Relaxed structures: SrIn2SnO6

In SrIn2SnO6, a fraction x of the In atoms was replaced by Al. Every composition used one cell of 10 atoms with 2 of these sites, and the atoms and the lattice relaxed.

SrIn2SnO6 (R-3), relaxed in LDA (GPAW):
{"group": "R-3", "cell": {"a": 5.472, "c": 17.293}, "sites": [["In", "6c", 0, 0, 0.1868], ["O", "18f", 0.0029, 0.641, 0.7707], ["Sn", "3b", 0, 0, 0.5], ["Sr", "3a", 0, 0, 0]]}

SrIn2SnO6 (R-3), relaxed in r2SCAN+D3(BJ) (our DFT code):
{"group": "R-3", "cell": {"a": 5.521, "c": 17.511}, "sites": [["In", "6c", 0, 0, 0.1864], ["O", "18f", 0.0018, 0.6409, 0.7709], ["Sn", "3b", 0, 0, 0.5], ["Sr", "3a", 0, 0, 0]]}

SrAlInSnO6 (R3), relaxed in r2SCAN (our DFT code):
{"group": "R3", "cell": {"a": 5.312, "c": 17.715}, "sites": [["Al", "3a", 0, 0, 0.8231], ["In", "3a", 0, 0, 0.1847], ["O", "9b", 0.0038, 0.6837, 0.773], ["O", "9b", 0.0485, 0.3542, 0.5584], ["Sn", "3a", 0, 0, 0.4954], ["Sr", "3a", 0, 0, 0.0025]]}

SrAlInSnO6 (R3), relaxed in PBEsol (our DFT code):
{"group": "R3", "cell": {"a": 5.313, "c": 17.627}, "sites": [["Al", "3a", 0, 0, 0.1769], ["In", "3a", 0, 0, 0.815], ["O", "9b", 0.0173, 0.6716, 0.8945], ["O", "9b", 0.0218, 0.3828, 0.7742], ["Sn", "3a", 0, 0, 0.5048], ["Sr", "3a", 0, 0, 0.9973]]}

SrAlInSnO6 (R3), relaxed in LDA (GPAW):
{"group": "R3", "cell": {"a": 5.264, "c": 17.405}, "sites": [["Al", "3a", 0, 0, 0.8227], ["In", "3a", 0, 0, 0.1857], ["O", "9b", 0.0051, 0.6826, 0.7722], ["O", "9b", 0.0491, 0.3542, 0.5591], ["Sn", "3a", 0, 0, 0.4951], ["Sr", "3a", 0, 0, 0.0028]]}

SrAlInSnO6 (R3), relaxed in r2SCAN+D3(BJ) (our DFT code):
{"group": "R3", "cell": {"a": 5.3, "c": 17.608}, "sites": [["Al", "3a", 0, 0, 0.8229], ["In", "3a", 0, 0, 0.1851], ["O", "9b", 0.0039, 0.6839, 0.7726], ["O", "9b", 0.0487, 0.354, 0.5587], ["Sn", "3a", 0, 0, 0.4952], ["Sr", "3a", 0, 0, 0.0026]]}

SrAl2SnO6 (R-3), relaxed in PBEsol (our DFT code):
{"group": "R-3", "cell": {"a": 5.091, "c": 17.707}, "sites": [["Al", "6c", 0, 0, 0.1751], ["O", "18f", 0.008, 0.3574, 0.5577], ["Sn", "3b", 0, 0, 0.5], ["Sr", "3a", 0, 0, 0]]}

SrAl2SnO6 (R-3), relaxed in LDA (GPAW):
{"group": "R-3", "cell": {"a": 5.052, "c": 17.514}, "sites": [["Al", "6c", 0, 0, 0.1753], ["O", "18f", 0.0086, 0.652, 0.5577], ["Sn", "3b", 0, 0, 0.5], ["Sr", "3a", 0, 0, 0]]}

SrAl2SnO6 (R-3), relaxed in r2SCAN+D3(BJ) (our DFT code):
{"group": "R-3", "cell": {"a": 5.073, "c": 17.705}, "sites": [["Al", "6c", 0, 0, 0.1751], ["O", "18f", 0.0069, 0.3564, 0.5573], ["Sn", "3b", 0, 0, 0.5], ["Sr", "3a", 0, 0, 0]]}
